Computed properties of Cd2Nb2S7 (C2/m)

Cd2Nb2S7 was derived from Mg2Nb2O7 (C2/m) by replacing O by S, then replacing Mg by Cd.

Our DFT code relaxed the cell in HSE06, with our DFT code's soft PAW datasets, plane waves to 420 eV, Gaussian smearing of 0.02 eV. A copy was also relaxed with r2SCAN (our DFT code) and the machine-learned potential PET-OMat-S.

Computing times, on virtual CPUs of a shared AMD EPYC server
Method | k-points | One run
HSE06 (our DFT code) | 4×4×4 | 1.9 min on 2 CPUs
r2SCAN (our DFT code) | 4×4×4 | 59 s on 1 CPU
r2SCAN+rVV10 (VASP) | 4×4×4 | not given
MS1 (VASP) | 4×4×4 | not given
PET-OMat-S | n/a | under 1 s on 1 CPU
One run is the wall time to compute the 11-atom cell from scratch, at fixed geometry with those k-points, plus any analysis of its bands, orbitals and charges, which differs between methods.

A machine-learned potential finds that this structure, once disturbed, distorts and gains at least 6 meV per atom. The formation energy's elemental references include the S8 molecule.

The crystal is monoclinic (C2/m). Its primitive cell in extended XYZ format, in Å:
11
Lattice="3.7676 -6.0809 0.3671 3.7676 6.0809 0.3671 -0.7246 0 6.4476" pbc="T T T"
S -0.362 0 3.224
S 2.472 0 4.958
S 4.339 0 2.224
S 1.764 2.06 1.602
S 5.047 -2.06 5.58
S 5.047 2.06 5.58
S 1.764 -2.06 1.602
Cd 3.768 -3.047 0.367
Cd 3.768 3.047 0.367
Nb 1.939 0 2.712
Nb 4.872 0 4.47

At 0 K, HSE06 finds it unstable, with imaginary vibration at the zone centre (down to 181i cm⁻¹).

Band gap (eV): HSE06 gives 1.20, r2SCAN gives 0.57
Formation energy (eV/atom): HSE06 gives −0.726, r2SCAN gives −0.804, PET-OMat-S gives −0.612
Volume per atom (Å³): HSE06 gives 27.15, r2SCAN gives 26.65, PET-OMat-S gives 27.45
Bulk modulus (GPa): PET-OMat-S gives 29
Harmonic-mean electron mass (m_e): r2SCAN gives 0.441

In HSE06 the gap is indirect. Local-orbital WC in the program SIESTA has no result, as it relaxes the crystal to another structure.